Relaxed structures: PdCuZnAl

Films of PdCuZnAl with (110) faces were cut to different thicknesses. Each has the bulk's composition, and bare surfaces. The in-plane lattice was held at the bulk's, and all atoms relaxed.

PdCuZnAl (F-43m), relaxed in PBEsol:
{"group": "F-43m", "cell": {"a": 5.971}, "sites": [["Al", "4d", 0.25, 0.25, 0.75], ["Cu", "4b", 0, 0, 0.5], ["Pd", "4a", 0, 0, 0], ["Zn", "4c", 0.25, 0.25, 0.25]]}

PdCuZnAl (F-43m), relaxed in r2SCAN+SOC:
{"group": "F-43m", "cell": {"a": 5.991}, "sites": [["Al", "4d", 0.25, 0.25, 0.75], ["Cu", "4b", 0, 0, 0.5], ["Pd", "4a", 0, 0, 0], ["Zn", "4c", 0.25, 0.25, 0.25]]}

The (110) surface of PdCuZnAl (F-43m), 4.2 Å film, relaxed in r2SCAN:
8
Lattice="5.9915 0 0 0 4.2366 0 0 0 15.1114" pbc="T T F"
Zn 4.517 0 6.408
Al 1.481 0 6.513
Pd 2.94 2.118 6.545
Cu 0.049 2.118 6.615
Cu 3.045 0 8.496
Pd 5.935 0 8.566
Al 4.477 2.118 8.598
Zn 1.522 2.118 8.703

The (110) surface of PdCuZnAl (F-43m), 4.2 Å film, relaxed in PBEsol:
8
Lattice="5.9713 0 0 0 4.2224 0 0 0 15.1114" pbc="T T F"
Zn 4.497 0 6.39
Al 1.482 0 6.493
Cu 0.044 2.111 6.624
Pd 2.934 2.111 6.568
Cu 3.03 0 8.487
Pd 5.92 0 8.543
Al 4.467 2.111 8.618
Zn 1.512 2.111 8.721

The (110) surface of PdCuZnAl (F-43m), 4.2 Å film, relaxed in r2SCAN+SOC:
8
Lattice="5.9911 0 0 0 4.2363 0 0 0 15.1114" pbc="T T F"
Zn 4.517 0 6.41
Al 1.481 0 6.515
Pd 2.941 2.118 6.543
Cu 0.048 2.118 6.612
Cu 3.043 0 8.499
Pd 5.936 0 8.569
Al 4.477 2.118 8.597
Zn 1.522 2.118 8.701

The (110) surface of PdCuZnAl (F-43m), 6.3 Å film, relaxed in r2SCAN:
12
Lattice="5.9915 0 0 0 4.2366 0 0 0 17.2228" pbc="T T F"
Al 1.491 0 6.444
Zn 4.531 0 6.391
Cu 0.014 2.118 6.56
Pd 2.982 2.118 6.59
Cu 2.979 0 8.611
Pd 5.979 0 8.611
Zn 1.47 2.118 8.611
Al 4.491 2.118 8.611
Pd 2.982 2.118 10.633
Cu 0.014 2.118 10.663
Al 1.491 0 10.779
Zn 4.531 0 10.832

The (110) surface of PdCuZnAl (F-43m), 6.3 Å film, relaxed in PBEsol:
12
Lattice="5.9713 0 0 0 4.2224 0 0 0 17.2228" pbc="T T F"
Al 1.49 0 6.448
Zn 4.514 0 6.386
Cu 0.007 2.111 6.57
Pd 2.976 2.111 6.595
Cu 2.971 0 8.611
Pd 5.956 0 8.611
Zn 1.466 2.111 8.611
Al 4.473 2.111 8.611
Pd 2.976 2.111 10.628
Cu 0.007 2.111 10.653
Al 1.49 0 10.775
Zn 4.514 0 10.837

The (110) surface of PdCuZnAl (F-43m), 6.3 Å film, relaxed in r2SCAN+SOC:
12
Lattice="5.9911 0 0 0 4.2363 0 0 0 17.2228" pbc="T T F"
Al 1.492 0 6.447
Zn 4.529 0 6.391
Cu 0.013 2.118 6.563
Pd 2.982 2.118 6.589
Cu 2.981 0 8.611
Pd 5.978 0 8.611
Zn 1.472 2.118 8.611
Al 4.488 2.118 8.611
Pd 2.982 2.118 10.634
Cu 0.013 2.118 10.66
Al 1.492 0 10.775
Zn 4.529 0 10.832

The (110) surface of PdCuZnAl (F-43m), 8.4 Å film, relaxed in r2SCAN:
16
Lattice="5.9915 0 0 0 4.2366 0 0 0 19.3343" pbc="T T F"
Zn 4.532 0 6.446
Al 1.498 0 6.472
Cu 0.037 2.118 6.56
Pd 2.958 2.118 6.564
Al 4.488 2.118 8.549
Cu 2.976 0 8.632
Zn 1.479 2.118 8.616
Pd 0.006 0 8.681
Zn 4.474 0 10.718
Pd 3.002 2.118 10.654
Cu 5.972 2.118 10.702
Al 1.492 0 10.785
Cu 3.033 0 12.774
Pd 5.954 0 12.771
Zn 1.537 2.118 12.888
Al 4.494 2.118 12.862

The (110) surface of PdCuZnAl (F-43m), 8.4 Å film, relaxed in PBEsol:
16
Lattice="5.9713 0 0 0 4.2224 0 0 0 19.3343" pbc="T T F"
Zn 4.513 0 6.441
Al 1.499 0 6.475
Cu 0.031 2.111 6.577
Pd 2.955 2.111 6.578
Cu 2.967 0 8.634
Zn 1.476 2.111 8.624
Al 4.471 2.111 8.565
Pd 0.003 0 8.67
Zn 4.462 0 10.711
Pd 2.988 2.111 10.665
Cu 5.952 2.111 10.7
Al 1.485 0 10.77
Cu 3.017 0 12.757
Pd 5.941 0 12.756
Zn 1.528 2.111 12.893
Al 4.484 2.111 12.859

The (110) surface of PdCuZnAl (F-43m), 8.4 Å film, relaxed in r2SCAN+SOC:
16
Lattice="5.9911 0 0 0 4.2363 0 0 0 19.3343" pbc="T T F"
Zn 4.534 0 6.445
Al 1.497 0 6.47
Cu 0.037 2.118 6.557
Pd 2.959 2.118 6.562
Al 4.488 2.118 8.548
Cu 2.976 0 8.632
Zn 1.478 2.118 8.613
Pd 0.005 0 8.683
Zn 4.473 0 10.721
Pd 3.001 2.118 10.652
Cu 5.971 2.118 10.702
Al 1.492 0 10.787
Cu 3.033 0 12.777
Pd 5.955 0 12.772
Zn 1.538 2.118 12.89
Al 4.492 2.118 12.864

The (110) surface of PdCuZnAl (F-43m), 10.6 Å film, relaxed in r2SCAN:
20
Lattice="5.9915 0 0 0 4.2366 0 0 0 21.4457" pbc="T T F"
Zn 4.542 0 6.413
Al 1.493 0 6.462
Cu 0.035 2.118 6.554
Pd 2.969 2.118 6.559
Cu 2.99 0 8.6
Zn 1.49 2.118 8.624
Al 4.485 2.118 8.565
Pd 5.984 0 8.673
Al 1.508 0 10.723
Zn 4.458 0 10.723
Pd 3.002 2.118 10.723
Cu 5.965 2.118 10.723
Cu 2.99 0 12.846
Pd 5.984 0 12.773
Zn 1.49 2.118 12.821
Al 4.485 2.118 12.881
Cu 0.035 2.118 14.892
Pd 2.969 2.118 14.887
Al 1.493 0 14.983
Zn 4.542 0 15.033

The (110) surface of PdCuZnAl (F-43m), 10.6 Å film, relaxed in PBEsol:
20
Lattice="5.9713 0 0 0 4.2224 0 0 0 21.4457" pbc="T T F"
Zn 4.523 0 6.411
Al 1.493 0 6.468
Cu 0.028 2.111 6.573
Pd 2.964 2.111 6.576
Cu 2.981 0 8.605
Zn 1.485 2.111 8.633
Al 4.47 2.111 8.58
Pd 5.962 0 8.668
Al 1.499 0 10.723
Zn 4.447 0 10.723
Pd 2.992 2.111 10.723
Cu 5.946 2.111 10.723
Cu 2.981 0 12.841
Pd 5.962 0 12.778
Zn 1.485 2.111 12.813
Al 4.47 2.111 12.866
Cu 0.028 2.111 14.873
Pd 2.964 2.111 14.869
Al 1.493 0 14.978
Zn 4.523 0 15.034

The (110) surface of PdCuZnAl (F-43m), 10.6 Å film, relaxed in r2SCAN+SOC:
20
Lattice="5.9911 0 0 0 4.2363 0 0 0 21.4457" pbc="T T F"
Zn 4.541 0 6.414
Al 1.493 0 6.462
Cu 0.035 2.118 6.555
Pd 2.968 2.118 6.559
Cu 2.99 0 8.6
Zn 1.49 2.118 8.625
Al 4.485 2.118 8.565
Pd 5.984 0 8.671
Al 1.507 0 10.723
Zn 4.459 0 10.723
Pd 3.003 2.118 10.723
Cu 5.965 2.118 10.723
Cu 2.99 0 12.846
Pd 5.984 0 12.774
Zn 1.49 2.118 12.821
Al 4.485 2.118 12.881
Cu 0.035 2.118 14.891
Pd 2.968 2.118 14.887
Al 1.493 0 14.984
Zn 4.541 0 15.032
